Relaxed structures: Pb7SnS4Se4

Biaxial strain was applied to Pb7SnS4Se4 in the (100) plane. Positive strain is tensile. Indices refer to the conventional cell of the ordered crystal (Cmmm). On the tetragonal axes of the simpler crystal in which Sn and Pb aren't told apart, (100) is of the type {100}. The atoms and the rest of the lattice relaxed, so that the only stress is the imposed one.

Pb7SnS4Se4 (Cmmm), relaxed in r2SCAN (VASP):
{"group": "Cmmm", "cell": {"a": 8.542, "b": 17.062, "c": 6.066}, "sites": [["Pb", "2a", 0, 0, 0], ["Pb", "4i", 0, 0.2486, 0], ["Pb", "8q", 0.2488, 0.3753, 0.5], ["S", "2c", 0, 0.5, 0.5], ["S", "2d", 0, 0, 0.5], ["S", "4j", 0, 0.2498, 0.5], ["Se", "8p", 0.2451, 0.3766, 0], ["Sn", "2b", 0, 0.5, 0]]}

Pb7SnS4Se4 (Cmmm), relaxed in PBE (CP2K):
{"group": "Cmmm", "cell": {"a": 8.615, "b": 17.212, "c": 6.121}, "sites": [["Pb", "2a", 0, 0, 0], ["Pb", "4i", 0, 0.2488, 0], ["Pb", "8q", 0.2491, 0.3752, 0.5], ["S", "2c", 0, 0.5, 0.5], ["S", "2d", 0, 0, 0.5], ["S", "4j", 0, 0.2498, 0.5], ["Se", "8p", 0.246, 0.3763, 0], ["Sn", "2b", 0, 0.5, 0]]}

Pb7SnS4Se4 (Cmmm), -0.5% biaxial strain in the (100) plane, relaxed in PBEsol (VASP):
{"group": "Cmmm", "cell": {"a": 8.487, "b": 16.807, "c": 5.98}, "sites": [["Pb", "2a", 0, 0, 0], ["Pb", "4i", 0, 0.2479, 0], ["Pb", "8q", 0.249, 0.3752, 0.5], ["S", "2c", 0, 0.5, 0.5], ["S", "2d", 0, 0, 0.5], ["S", "4j", 0, 0.2498, 0.5], ["Se", "8p", 0.2442, 0.3766, 0], ["Sn", "2b", 0, 0.5, 0]]}

Pb7SnS4Se4 (Cmmm), -0.5% biaxial strain in the (100) plane, relaxed in PBE (CP2K):
{"group": "Cmmm", "cell": {"a": 8.644, "b": 17.126, "c": 6.091}, "sites": [["Pb", "2a", 0, 0, 0], ["Pb", "4i", 0, 0.2488, 0], ["Pb", "8q", 0.2491, 0.3752, 0.5], ["S", "2c", 0, 0.5, 0.5], ["S", "2d", 0, 0, 0.5], ["S", "4j", 0, 0.2498, 0.5], ["Se", "8p", 0.2459, 0.3763, 0], ["Sn", "2b", 0, 0.5, 0]]}

Pb7SnS4Se4 (Cmmm), -1% biaxial strain in the (100) plane, relaxed in PBEsol (VASP):
{"group": "Cmmm", "cell": {"a": 8.519, "b": 16.722, "c": 5.95}, "sites": [["Pb", "2a", 0, 0, 0], ["Pb", "4i", 0, 0.2478, 0], ["Pb", "8q", 0.249, 0.3752, 0.5], ["S", "2c", 0, 0.5, 0.5], ["S", "2d", 0, 0, 0.5], ["S", "4j", 0, 0.2498, 0.5], ["Se", "8p", 0.244, 0.3767, 0], ["Sn", "2b", 0, 0.5, 0]]}

Pb7SnS4Se4 (Cmmm), -1% biaxial strain in the (100) plane, relaxed in PBE (CP2K):
{"group": "Cmmm", "cell": {"a": 8.674, "b": 17.04, "c": 6.06}, "sites": [["Pb", "2a", 0, 0, 0], ["Pb", "4i", 0, 0.2487, 0], ["Pb", "8q", 0.2491, 0.3752, 0.5], ["S", "2c", 0, 0.5, 0.5], ["S", "2d", 0, 0, 0.5], ["S", "4j", 0, 0.2498, 0.5], ["Se", "8p", 0.2458, 0.3763, 0], ["Sn", "2b", 0, 0.5, 0]]}

Pb7SnS4Se4 (Cmmm), -1.5% biaxial strain in the (100) plane, relaxed in PBEsol (VASP):
{"group": "Cmmm", "cell": {"a": 8.551, "b": 16.638, "c": 5.92}, "sites": [["Pb", "2a", 0, 0, 0], ["Pb", "4i", 0, 0.2478, 0], ["Pb", "8q", 0.249, 0.3752, 0.5], ["S", "2c", 0, 0.5, 0.5], ["S", "2d", 0, 0, 0.5], ["S", "4j", 0, 0.2499, 0.5], ["Se", "8p", 0.2438, 0.3767, 0], ["Sn", "2b", 0, 0.5, 0]]}

Pb7SnS4Se4 (Cmmm), -1.5% biaxial strain in the (100) plane, relaxed in r2SCAN (VASP):
{"group": "Cmmm", "cell": {"a": 8.636, "b": 16.806, "c": 5.975}, "sites": [["Pb", "2a", 0, 0, 0], ["Pb", "4i", 0, 0.2484, 0], ["Pb", "8q", 0.2488, 0.3752, 0.5], ["S", "2c", 0, 0.5, 0.5], ["S", "2d", 0, 0, 0.5], ["S", "4j", 0, 0.2499, 0.5], ["Se", "8p", 0.2447, 0.3766, 0], ["Sn", "2b", 0, 0.5, 0]]}

Pb7SnS4Se4 (Cmmm), -1.5% biaxial strain in the (100) plane, relaxed in PBE (CP2K):
{"group": "Cmmm", "cell": {"a": 8.704, "b": 16.954, "c": 6.03}, "sites": [["Pb", "2a", 0, 0, 0], ["Pb", "4i", 0, 0.2487, 0], ["Pb", "8q", 0.2491, 0.3752, 0.5], ["S", "2c", 0, 0.5, 0.5], ["S", "2d", 0, 0, 0.5], ["S", "4j", 0, 0.2498, 0.5], ["Se", "8p", 0.2456, 0.3764, 0], ["Sn", "2b", 0, 0.5, 0]]}

Pb7SnS4Se4 (Cmmm), -1.5% biaxial strain in the (100) plane, other dimensions held, relaxed in PBEsol (VASP):
{"group": "Cmmm", "cell": {"a": 8.456, "b": 16.638, "c": 5.92}, "sites": [["Pb", "2a", 0, 0, 0], ["Pb", "4i", 0, 0.2477, 0], ["Pb", "8q", 0.249, 0.3752, 0.5], ["S", "2c", 0, 0.5, 0.5], ["S", "2d", 0, 0, 0.5], ["S", "4j", 0, 0.2499, 0.5], ["Se", "8p", 0.2438, 0.3767, 0], ["Sn", "2b", 0, 0.5, 0]]}

Pb7SnS4Se4 (Cmmm), -1.5% biaxial strain in the (100) plane, other dimensions held, relaxed in PBE (CP2K):
{"group": "Cmmm", "cell": {"a": 8.616, "b": 16.954, "c": 6.03}, "sites": [["Pb", "2a", 0, 0, 0], ["Pb", "4i", 0, 0.2485, 0], ["Pb", "8q", 0.2492, 0.3752, 0.5], ["S", "2c", 0, 0.5, 0.5], ["S", "2d", 0, 0, 0.5], ["S", "4j", 0, 0.2498, 0.5], ["Se", "8p", 0.2455, 0.3764, 0], ["Sn", "2b", 0, 0.5, 0]]}
